Crystal record: MoTiSi2 (R-3m)

This crystal was modelled from WTiSi2 (R-3m; itself made from TaC by substitution) by replacing W by Mo.

GPAW relaxed the cell in PBEsol, with GPAW's PBE PAW data sets, plane waves to 550 eV, Gaussian smearing of 0.1 eV. A copy was also relaxed with the machine-learned potential PET-OMat-S and LDA (VASP).

Computing times, on virtual CPUs of a shared server
Method | k-points | One run
PBEsol (GPAW) | 13×13×13 | 2.1 min on 6 CPUs
LDA (VASP) | 13×13×13 | not given
PET-OMat-S | n/a | under 1 s on 1 CPU
One run is the wall time to compute the 4-atom cell from scratch, at fixed geometry with those k-points, plus any analysis of its bands, orbitals and charges, which differs between methods.

A machine-learned potential finds that this structure, once disturbed, distorts and gains at least 288 meV per atom. The density of states is a broadened average over interpolated bands, and can be 20% or more from the value at the Fermi level itself. The Fermi velocity is from interpolated bands, which at times puts it 10 to 20% too low.

The crystal is trigonal (R-3m). Its primitive cell in fractional coordinates:
a, b, c = 3.465, 3.465, 6.313 Å; α, β, γ = 90°, 105.93°, 120°
Si 0.4983 0.7491 0.2474
Si 0.5017 0.2509 0.7526
Ti 0 0.5 0.5
Mo 0 0 0

Property | Method and value
Formation energy (eV/atom) | PBEsol gives −0.178, PET-OMat-S gives −0.141
Volume per atom (Å³) | PBEsol gives 15.56, PET-OMat-S gives 15.99, LDA gives 15.24
Bulk modulus (GPa) | PET-OMat-S gives 129
Density of states at E_F (states/eV per atom) | PBEsol gives 0.62, LDA gives 0.61
Mean Fermi velocity (10⁵ m/s) | PBEsol gives 3.4, LDA gives 3.5

It has no band gap in PBEsol, and the states at the Fermi level are mainly Mo d and Ti d.

At 0 K, PET-OMat-S finds it unstable, with imaginary vibration in a supercell of 16 atoms (down to 74i cm⁻¹).